Relaxed structures: BaSr

In BaSr, every Sr atom was replaced by Y or La. Each began in the structure of BaSr, and the atoms and the lattice relaxed within its symmetry.

BaSr (P-6m2), relaxed in PBEsol (our DFT code):
{"group": "P-6m2", "cell": {"a": 4.244, "c": 7.032}, "sites": [["Ba", "1e", "2/3", "1/3", 0], ["Sr", "1b", 0, 0, 0.5]]}

BaSr (P-6m2), relaxed in GAM (VASP):
{"group": "P-6m2", "cell": {"a": 4.402, "c": 7.245}, "sites": [["Ba", "1e", "2/3", "1/3", 0], ["Sr", "1b", 0, 0, 0.5]]}

BaSr (P-6m2), relaxed in LDA (GPAW):
{"group": "P-6m2", "cell": {"a": 4.151, "c": 6.866}, "sites": [["Ba", "1e", "2/3", "1/3", 0], ["Sr", "1b", 0, 0, 0.5]]}

BaSr (P-6m2), relaxed in r2SCAN (our DFT code):
{"group": "P-6m2", "cell": {"a": 4.398, "c": 7.312}, "sites": [["Ba", "1e", "2/3", "1/3", 0], ["Sr", "1b", 0, 0, 0.5]]}

BaSr (P-6m2), relaxed in HSEsol (our DFT code):
{"group": "P-6m2", "cell": {"a": 4.354, "c": 7.192}, "sites": [["Ba", "1e", "2/3", "1/3", 0], ["Sr", "1b", 0, 0, 0.5]]}

BaSr (P-6m2), relaxed in HSE06 (our DFT code):
{"group": "P-6m2", "cell": {"a": 4.458, "c": 7.288}, "sites": [["Ba", "1e", "2/3", "1/3", 0], ["Sr", "1b", 0, 0, 0.5]]}

BaSr (P-6m2), relaxed in BLYP (SIESTA):
{"group": "P-6m2", "cell": {"a": 4.249, "c": 7.001}, "sites": [["Ba", "1e", "2/3", "1/3", 0], ["Sr", "1b", 0, 0, 0.5]]}

BaY (P-6m2), relaxed in PBEsol (our DFT code):
{"group": "P-6m2", "cell": {"a": 3.784, "c": 6.299}, "sites": [["Ba", "1e", "2/3", "1/3", 0], ["Y", "1b", 0, 0, 0.5]]}

BaY (P-6m2), relaxed in GAM (VASP):
{"group": "P-6m2", "cell": {"a": 3.922, "c": 6.613}, "sites": [["Ba", "1e", "2/3", "1/3", 0], ["Y", "1b", 0, 0, 0.5]]}

BaY (P-6m2), relaxed in LDA (GPAW):
{"group": "P-6m2", "cell": {"a": 3.733, "c": 6.187}, "sites": [["Ba", "1e", "2/3", "1/3", 0], ["Y", "1b", 0, 0, 0.5]]}

BaY (P-6m2), relaxed in r2SCAN (our DFT code):
{"group": "P-6m2", "cell": {"a": 3.871, "c": 6.597}, "sites": [["Ba", "1e", "2/3", "1/3", 0], ["Y", "1b", 0, 0, 0.5]]}

BaY (P-6m2), relaxed in HSEsol (our DFT code):
{"group": "P-6m2", "cell": {"a": 3.832, "c": 6.524}, "sites": [["Ba", "1e", "2/3", "1/3", 0], ["Y", "1b", 0, 0, 0.5]]}

BaY (P-6m2), relaxed in HSE06 (our DFT code):
{"group": "P-6m2", "cell": {"a": 3.897, "c": 6.663}, "sites": [["Ba", "1e", "2/3", "1/3", 0], ["Y", "1b", 0, 0, 0.5]]}

BaY (P-6m2), relaxed in BLYP (SIESTA):
{"group": "P-6m2", "cell": {"a": 3.913, "c": 6.468}, "sites": [["Ba", "1e", "2/3", "1/3", 0], ["Y", "1b", 0, 0, 0.5]]}

BaLa (P-6m2), relaxed in GAM (VASP):
{"group": "P-6m2", "cell": {"a": 4.146, "c": 6.859}, "sites": [["Ba", "1e", "2/3", "1/3", 0], ["La", "1b", 0, 0, 0.5]]}

BaLa (P-6m2), relaxed in LDA (GPAW):
{"group": "P-6m2", "cell": {"a": 3.823, "c": 6.357}, "sites": [["Ba", "1e", "2/3", "1/3", 0], ["La", "1b", 0, 0, 0.5]]}

BaLa (P-6m2), relaxed in r2SCAN (our DFT code):
{"group": "P-6m2", "cell": {"a": 4.03, "c": 6.723}, "sites": [["Ba", "1e", "2/3", "1/3", 0], ["La", "1b", 0, 0, 0.5]]}

BaLa (P-6m2), relaxed in HSEsol (our DFT code):
{"group": "P-6m2", "cell": {"a": 3.986, "c": 6.66}, "sites": [["Ba", "1e", "2/3", "1/3", 0], ["La", "1b", 0, 0, 0.5]]}

BaLa (P-6m2), relaxed in HSE06 (our DFT code):
{"group": "P-6m2", "cell": {"a": 4.071, "c": 6.8}, "sites": [["Ba", "1e", "2/3", "1/3", 0], ["La", "1b", 0, 0, 0.5]]}

BaLa (P-6m2), relaxed in BLYP (SIESTA):
{"group": "P-6m2", "cell": {"a": 4.046, "c": 6.732}, "sites": [["Ba", "1e", "2/3", "1/3", 0], ["La", "1b", 0, 0, 0.5]]}

BaLa (P-6m2), held on the lattice of BaSr, relaxed in PBEsol (our DFT code):
{"group": "P-6m2", "cell": {"a": 4.244, "c": 7.032}, "sites": [["Ba", "1e", "2/3", "1/3", 0], ["La", "1b", 0, 0, 0.5]]}

BaLa (P-6m2), held on the lattice of BaSr, relaxed in GAM (VASP):
{"group": "P-6m2", "cell": {"a": 4.402, "c": 7.245}, "sites": [["Ba", "1e", "2/3", "1/3", 0], ["La", "1b", 0, 0, 0.5]]}

BaLa (P-6m2), held on the lattice of BaSr, relaxed in LDA (GPAW):
{"group": "P-6m2", "cell": {"a": 4.151, "c": 6.867}, "sites": [["Ba", "1e", "2/3", "1/3", 0], ["La", "1b", 0, 0, 0.5]]}

BaLa (P-6m2), held on the lattice of BaSr, relaxed in r2SCAN (our DFT code):
{"group": "P-6m2", "cell": {"a": 4.398, "c": 7.312}, "sites": [["Ba", "1e", "2/3", "1/3", 0], ["La", "1b", 0, 0, 0.5]]}

BaLa (P-6m2), held on the lattice of BaSr, relaxed in HSEsol (our DFT code):
{"group": "P-6m2", "cell": {"a": 4.354, "c": 7.192}, "sites": [["Ba", "1e", "2/3", "1/3", 0], ["La", "1b", 0, 0, 0.5]]}

BaLa (P-6m2), held on the lattice of BaSr, relaxed in HSE06 (our DFT code):
{"group": "P-6m2", "cell": {"a": 4.458, "c": 7.288}, "sites": [["Ba", "1e", "2/3", "1/3", 0], ["La", "1b", 0, 0, 0.5]]}

BaLa (P-6m2), held on the lattice of BaSr, relaxed in BLYP (SIESTA):
{"group": "P-6m2", "cell": {"a": 4.249, "c": 7.001}, "sites": [["Ba", "1e", "2/3", "1/3", 0], ["La", "1b", 0, 0, 0.5]]}
